Sr3MgSi8 (R32)

This crystal was modelled from Sr3CaSi8 (R32) by replacing Ca by Mg.

Method
The geometry is from PBE (420 eV cutoff) under symmetry constraints. Values from the machine-learned potential SevenNet-0 follow a separate relaxation.

Computing times, on virtual CPUs of a shared Intel Xeon (Granite Rapids) server
Method | k-points | One run
PBE | 5×5×5 | 36 s on 1 CPU
r2SCAN | 5×5×5 | 86 s on 1 CPU
SevenNet-0 | n/a | under 1 s on 1 CPU
One run is the wall time to compute the 12-atom cell from scratch, at fixed geometry with those k-points, plus any analysis of its bands, orbitals and charges, which differs between methods.

Structure
The crystal is trigonal (R32). Its primitive cell in fractional coordinates:
a, b, c = 6.47, 6.47, 6.47 Å; α, β, γ = 90.14°, 90.14°, 90.14°
Si 0.2222 0.2222 0.2222
Si 0.0566 0.6963 0.5491
Si 0.5491 0.0566 0.6963
Si 0.6963 0.5491 0.0566
Si 0.7778 0.7778 0.7778
Si 0.9434 0.4509 0.3037
Si 0.4509 0.3037 0.9434
Si 0.3037 0.9434 0.4509
Mg 0.5 0.5 0.5
Sr 0.7482 0 0.2518
Sr 0.2518 0.7482 0
Sr 0 0.2518 0.7482

Properties
Formation energy (eV/atom): PBE gives −0.229, SevenNet-0 gives −0.245
Volume per atom (Å³): PBE gives 22.57, SevenNet-0 gives 22.54
Bulk modulus (GPa): SevenNet-0 gives 57

It has no band gap in PBE.

Stability
At 0 K, SevenNet-0 finds it unstable, with imaginary vibration at the zone centre (down to 65i cm⁻¹).